Relaxed structures: Ti2GaN

In Ti2GaN, one Ga atom in 8 was replaced by Co, Ni or Hg. All runs used one cell of 32 atoms, in which the atoms and the lattice relaxed.

Ti2GaN (P63/mmc), relaxed in HSE03:
{"group": "P6_3/mmc", "cell": {"a": 2.982, "c": 13.288}, "sites": [["Ga", "2d", "1/3", "2/3", 0.75], ["N", "2a", 0, 0, 0], ["Ti", "4f", "1/3", "2/3", 0.0862]]}

Co substituting for Ga in Ti2GaN (P63/mmc), 1 in 8, relaxed in r2SCAN:
{"group": "P-6m2", "cell": {"a": 5.982, "c": 13.174}, "sites": [["Co", "1a", 0, 0, 0], ["Ga", "1f", "2/3", "1/3", 0.5], ["Ga", "3j", 0.505, 0.01, 0], ["Ga", "3k", 0.1671, 0.3343, 0.5], ["N", "2h", "1/3", "2/3", 0.2465], ["N", "6n", 0.3341, 0.1671, 0.2484], ["Ti", "2g", 0, 0, 0.3356], ["Ti", "2i", "2/3", "1/3", 0.1635], ["Ti", "6n", 0.001, 0.5005, 0.336], ["Ti", "6n", 0.1638, 0.3277, 0.1597]]}

Co substituting for Ga in Ti2GaN (P63/mmc), 1 in 8, relaxed in PBEsol:
{"group": "P-6m2", "cell": {"a": 5.943, "c": 13.106}, "sites": [["Co", "1a", 0, 0, 0], ["Ga", "1f", "2/3", "1/3", 0.5], ["Ga", "3j", 0.5041, 0.0083, 0], ["Ga", "3k", 0.1673, 0.3345, 0.5], ["N", "2h", "1/3", "2/3", 0.2467], ["N", "6n", 0.334, 0.167, 0.2485], ["Ti", "2g", 0, 0, 0.3354], ["Ti", "2i", "2/3", "1/3", 0.1637], ["Ti", "6n", 0.0008, 0.5004, 0.3355], ["Ti", "6n", 0.1639, 0.3278, 0.1603]]}

Co substituting for Ga in Ti2GaN (P63/mmc), 1 in 8, relaxed in r2SCAN+rVV10:
{"group": "P-6m2", "cell": {"a": 5.966, "c": 13.143}, "sites": [["Co", "1a", 0, 0, 0], ["Ga", "1f", "2/3", "1/3", 0.5], ["Ga", "3j", 0.5049, 0.0099, 0], ["Ga", "3k", 0.1671, 0.3342, 0.5], ["N", "2h", "1/3", "2/3", 0.2465], ["N", "6n", 0.3341, 0.167, 0.2484], ["Ti", "2g", 0, 0, 0.3358], ["Ti", "2i", "2/3", "1/3", 0.1633], ["Ti", "6n", 0.001, 0.5005, 0.3362], ["Ti", "6n", 0.1639, 0.3278, 0.1595]]}

Co substituting for Ga in Ti2GaN (P63/mmc), 1 in 8, relaxed in HSE03:
{"group": "P-6m2", "cell": {"a": 5.956, "c": 13.184}, "sites": [["Co", "1a", 0, 0, 0], ["Ga", "1f", "2/3", "1/3", 0.5], ["Ga", "3j", 0.5046, 0.0093, 0], ["Ga", "3k", 0.1673, 0.3347, 0.5], ["N", "2h", "1/3", "2/3", 0.2465], ["N", "6n", 0.3343, 0.1671, 0.2484], ["Ti", "2g", 0, 0, 0.3349], ["Ti", "2i", "2/3", "1/3", 0.1641], ["Ti", "6n", 0.0009, 0.5005, 0.3353], ["Ti", "6n", 0.1637, 0.3274, 0.1605]]}

Co substituting for Ga in Ti2GaN (P63/mmc), 1 in 8, relaxed in HSE06:
{"group": "P-6m2", "cell": {"a": 5.95, "c": 13.173}, "sites": [["Co", "1a", 0, 0, 0], ["Ga", "1f", "2/3", "1/3", 0.5], ["Ga", "3j", 0.5047, 0.0094, 0], ["Ga", "3k", 0.1674, 0.3347, 0.5], ["N", "2h", "1/3", "2/3", 0.2465], ["N", "6n", 0.3344, 0.1672, 0.2484], ["Ti", "2g", 0, 0, 0.335], ["Ti", "2i", "2/3", "1/3", 0.1641], ["Ti", "6n", 0.0009, 0.5005, 0.3355], ["Ti", "6n", 0.1637, 0.3273, 0.1605]]}

Ni substituting for Ga in Ti2GaN (P63/mmc), 1 in 8, relaxed in r2SCAN:
{"group": "P-6m2", "cell": {"a": 5.987, "c": 13.189}, "sites": [["Ga", "1f", "2/3", "1/3", 0.5], ["Ga", "3j", 0.5049, 0.0097, 0], ["Ga", "3k", 0.1667, 0.3333, 0.5], ["N", "2h", "1/3", "2/3", 0.2467], ["N", "6n", 0.3341, 0.167, 0.2487], ["Ni", "1a", 0, 0, 0], ["Ti", "2g", 0, 0, 0.3354], ["Ti", "2i", "2/3", "1/3", 0.1638], ["Ti", "6n", 0.001, 0.5005, 0.3363], ["Ti", "6n", 0.1647, 0.3295, 0.1608]]}

Ni substituting for Ga in Ti2GaN (P63/mmc), 1 in 8, relaxed in PBEsol:
{"group": "P-6m2", "cell": {"a": 5.948, "c": 13.121}, "sites": [["Ga", "1f", "2/3", "1/3", 0.5], ["Ga", "3j", 0.5042, 0.0084, 0], ["Ga", "3k", 0.1668, 0.3335, 0.5], ["N", "2h", "1/3", "2/3", 0.247], ["N", "6n", 0.334, 0.167, 0.2488], ["Ni", "1a", 0, 0, 0], ["Ti", "2g", 0, 0, 0.3351], ["Ti", "2i", "2/3", "1/3", 0.164], ["Ti", "6n", 0.0009, 0.5004, 0.3358], ["Ti", "6n", 0.1648, 0.3296, 0.1613]]}

Ni substituting for Ga in Ti2GaN (P63/mmc), 1 in 8, relaxed in r2SCAN+rVV10:
{"group": "P-6m2", "cell": {"a": 5.971, "c": 13.158}, "sites": [["Ga", "1f", "2/3", "1/3", 0.5], ["Ga", "3j", 0.5048, 0.0096, 0], ["Ga", "3k", 0.1666, 0.3333, 0.5], ["N", "2h", "1/3", "2/3", 0.2467], ["N", "6n", 0.3341, 0.167, 0.2487], ["Ni", "1a", 0, 0, 0], ["Ti", "2g", 0, 0, 0.3356], ["Ti", "2i", "2/3", "1/3", 0.1636], ["Ti", "6n", 0.0009, 0.5005, 0.3365], ["Ti", "6n", 0.1648, 0.3295, 0.1605]]}

Ni substituting for Ga in Ti2GaN (P63/mmc), 1 in 8, relaxed in HSE03:
{"group": "P-6m2", "cell": {"a": 5.96, "c": 13.204}, "sites": [["Ga", "1f", "2/3", "1/3", 0.5], ["Ga", "3j", 0.5044, 0.0088, 0], ["Ga", "3k", 0.1666, 0.3333, 0.5], ["N", "2h", "1/3", "2/3", 0.2466], ["N", "6n", 0.3344, 0.1672, 0.2486], ["Ni", "1a", 0, 0, 0], ["Ti", "2g", 0, 0, 0.3346], ["Ti", "2i", "2/3", "1/3", 0.1645], ["Ti", "6n", 0.0009, 0.5004, 0.3358], ["Ti", "6n", 0.1648, 0.3297, 0.1619]]}

Ni substituting for Ga in Ti2GaN (P63/mmc), 1 in 8, relaxed in HSE06:
{"group": "P-6m2", "cell": {"a": 5.956, "c": 13.189}, "sites": [["Ga", "1f", "2/3", "1/3", 0.5], ["Ga", "3j", 0.5045, 0.0089, 0], ["Ga", "3k", 0.1666, 0.3332, 0.5], ["N", "2h", "1/3", "2/3", 0.2465], ["N", "6n", 0.3345, 0.1673, 0.2486], ["Ni", "1a", 0, 0, 0], ["Ti", "2g", 0, 0, 0.3346], ["Ti", "2i", "2/3", "1/3", 0.1645], ["Ti", "6n", 0.0009, 0.5005, 0.336], ["Ti", "6n", 0.1648, 0.3297, 0.1619]]}

Hg substituting for Ga in Ti2GaN (P63/mmc), 1 in 8, relaxed in r2SCAN:
{"group": "P-6m2", "cell": {"a": 6.017, "c": 13.331}, "sites": [["Ga", "1f", "2/3", "1/3", 0.5], ["Ga", "3j", 0.5, 0, 0], ["Ga", "3k", 0.1658, 0.3316, 0.5], ["Hg", "1a", 0, 0, 0], ["N", "2h", "1/3", "2/3", 0.2521], ["N", "6n", 0.3345, 0.1672, 0.2515], ["Ti", "2g", 0, 0, 0.3373], ["Ti", "2i", "2/3", "1/3", 0.1651], ["Ti", "6n", 0.1679, 0.3357, 0.1672], ["Ti", "6n", 0.5003, 0.0006, 0.3385]]}

Hg substituting for Ga in Ti2GaN (P63/mmc), 1 in 8, relaxed in PBEsol:
{"group": "P-6m2", "cell": {"a": 5.979, "c": 13.255}, "sites": [["Ga", "1f", "2/3", "1/3", 0.5], ["Ga", "3j", 0.5004, 0.0008, 0], ["Ga", "3k", 0.1659, 0.3318, 0.5], ["Hg", "1a", 0, 0, 0], ["N", "2h", "1/3", "2/3", 0.2523], ["N", "6n", 0.3344, 0.1672, 0.2516], ["Ti", "2g", 0, 0, 0.3369], ["Ti", "2i", "2/3", "1/3", 0.1655], ["Ti", "6n", 0.1679, 0.3357, 0.1676], ["Ti", "6n", 0.5003, 0.0006, 0.3379]]}

Hg substituting for Ga in Ti2GaN (P63/mmc), 1 in 8, relaxed in r2SCAN+rVV10:
{"group": "P-6m2", "cell": {"a": 6.001, "c": 13.3}, "sites": [["Ga", "1f", "2/3", "1/3", 0.5], ["Ga", "3j", 0.0001, 0.5, 0], ["Ga", "3k", 0.1658, 0.3316, 0.5], ["Hg", "1a", 0, 0, 0], ["N", "2h", "1/3", "2/3", 0.252], ["N", "6n", 0.3345, 0.1672, 0.2515], ["Ti", "2g", 0, 0, 0.3375], ["Ti", "2i", "2/3", "1/3", 0.1648], ["Ti", "6n", 0.1679, 0.3357, 0.1669], ["Ti", "6n", 0.5003, 0.0005, 0.3387]]}

Hg substituting for Ga in Ti2GaN (P63/mmc), 1 in 8, relaxed in HSE03:
{"group": "P-6m2", "cell": {"a": 5.988, "c": 13.353}, "sites": [["Ga", "1f", "2/3", "1/3", 0.5], ["Ga", "3j", 0.5002, 0.0004, 0], ["Ga", "3k", 0.1658, 0.3315, 0.5], ["Hg", "1a", 0, 0, 0], ["N", "2h", "1/3", "2/3", 0.2519], ["N", "6n", 0.3345, 0.1673, 0.2515], ["Ti", "2g", 0, 0, 0.3366], ["Ti", "2i", "2/3", "1/3", 0.1659], ["Ti", "6n", 0.1678, 0.3356, 0.1678], ["Ti", "6n", 0.5002, 0.0005, 0.3378]]}

Hg substituting for Ga in Ti2GaN (P63/mmc), 1 in 8, relaxed in HSE06:
{"group": "P-6m2", "cell": {"a": 5.981, "c": 13.346}, "sites": [["Ga", "1f", "2/3", "1/3", 0.5], ["Ga", "3j", 0.5002, 0.0003, 0], ["Ga", "3k", 0.1657, 0.3314, 0.5], ["Hg", "1a", 0, 0, 0], ["N", "2h", "1/3", "2/3", 0.2518], ["N", "6n", 0.3346, 0.1673, 0.2515], ["Ti", "2g", 0, 0, 0.3367], ["Ti", "2i", "2/3", "1/3", 0.1658], ["Ti", "6n", 0.1678, 0.3356, 0.1677], ["Ti", "6n", 0.5002, 0.0005, 0.338]]}
